Relaxed structures: KLaHf2Se6

Hydrostatic pressure was applied to KLaHf2Se6. The atoms and the lattice relaxed at each pressure.

KLaHf2Se6 (P4/mmm), at 8 GPa, relaxed in PBE (GPAW):
{"group": "P4/mmm", "cell": {"a": 5.026, "c": 10.09}, "sites": [["Hf", "2g", 0, 0, 0.2473], ["K", "1c", 0.5, 0.5, 0], ["La", "1d", 0.5, 0.5, 0.5], ["Se", "1a", 0, 0, 0], ["Se", "1b", 0, 0, 0.5], ["Se", "4i", 0, 0.5, 0.2828]]}
